Computed properties of Ba2Ag3In6 (P-62m)

The starting structure is a calculated one from the Alexandria database (agm003349778).

Method
r2SCAN: meta-GGA DFT, gave the structure
HSE06: hybrid DFT, at the r2SCAN geometry
PBEsol: plane-wave DFT, relaxed for itself
PET-OMAD-S: machine-learned potential, relaxed for itself

Computing times, on virtual CPUs of a shared Intel Xeon server
Method | k-points | One run
r2SCAN | 4×4×7 | 2.2 min on 2 CPUs
PBEsol | 4×4×7 | 1.7 min on 1 CPU
HSE06 | 4×4×7 | 4.6 min on 8 CPUs
HISS | 4×4×7 | 4.4 min on 8 CPUs
PET-OMAD-S | n/a | under 1 s on 1 CPU
One run is the wall time to compute the 11-atom cell from scratch, at fixed geometry with those k-points, plus any analysis of its bands, orbitals and charges, which differs between methods.

HSE06 tends to make a metal's bands too wide and its moments too large, so a GGA is often nearer to measurement. The density of states is a broadened average over interpolated bands, and can be 20% or more from the value at the Fermi level itself.

Properties
Formation energy (eV/atom): r2SCAN gives −0.366, PBEsol gives −0.306, PET-OMAD-S gives −0.300
Volume per atom (Å³): r2SCAN gives 27.84, PBEsol gives 26.86, PET-OMAD-S gives 26.87
Bulk modulus (GPa): PBEsol gives 48, PET-OMAD-S gives 45
Density of states within 0.4 eV of E_F (states/eV per atom): r2SCAN gives 0.45, HSE06 gives 0.40, PBEsol gives 0.49
Highest phonon at Γ (cm⁻¹): PBEsol gives 158, PET-OMAD-S gives 156

It has no band gap in r2SCAN. It has none in HSE06 or HISS either.

Stability
At 0 K, PBEsol finds no imaginary vibration at the zone centre.

Structure
data_Ba2Ag3In6
_symmetry_space_group_name_H-M 'P-62m'
_symmetry_Int_Tables_number 189
_cell_length_a 8.677
_cell_length_b 8.677
_cell_length_c 4.696
_cell_angle_alpha 90
_cell_angle_beta 90
_cell_angle_gamma 120
loop_
_atom_site_label
_atom_site_fract_x
_atom_site_fract_y
_atom_site_fract_z
Ag1 0 0.3669 0.5
In1 0 0.1972 0
In2 0 0.696 0.5
Ba1 0.3333 0.6667 0